Relaxed structures: RuNiAl2

A uniaxial stress strained RuNiAl2 along [001]. Positive strain is tensile. The atoms and the rest of the lattice relaxed, so that the only stress is the imposed one.

RuNiAl2 (P4/mmm), -0.8% uniaxial strain along [001], relaxed in PBE (VASP):
{"group": "P4/mmm", "cell": {"a": 3.01, "c": 5.675}, "sites": [["Al", "2h", 0.5, 0.5, 0.25], ["Ni", "1b", 0, 0, 0.5], ["Ru", "1a", 0, 0, 0]]}

RuNiAl2 (P4/mmm), +0.8% uniaxial strain along [001], relaxed in PBE (VASP):
{"group": "P4/mmm", "cell": {"a": 2.997, "c": 5.766}, "sites": [["Al", "2h", 0.5, 0.5, 0.25], ["Ni", "1b", 0, 0, 0.5], ["Ru", "1a", 0, 0, 0]]}

RuNiAl2 (P4/mmm), +1.6% uniaxial strain along [001], relaxed in PBE (VASP):
{"group": "P4/mmm", "cell": {"a": 2.99, "c": 5.812}, "sites": [["Al", "2h", 0.5, 0.5, 0.25], ["Ni", "1b", 0, 0, 0.5], ["Ru", "1a", 0, 0, 0]]}

RuNiAl2 (P4/mmm), +1.6% uniaxial strain along [001], other dimensions held, relaxed in PBE (VASP):
{"group": "P4/mmm", "cell": {"a": 3.003, "c": 5.812}, "sites": [["Al", "2h", 0.5, 0.5, 0.2495], ["Ni", "1b", 0, 0, 0.5], ["Ru", "1a", 0, 0, 0]]}
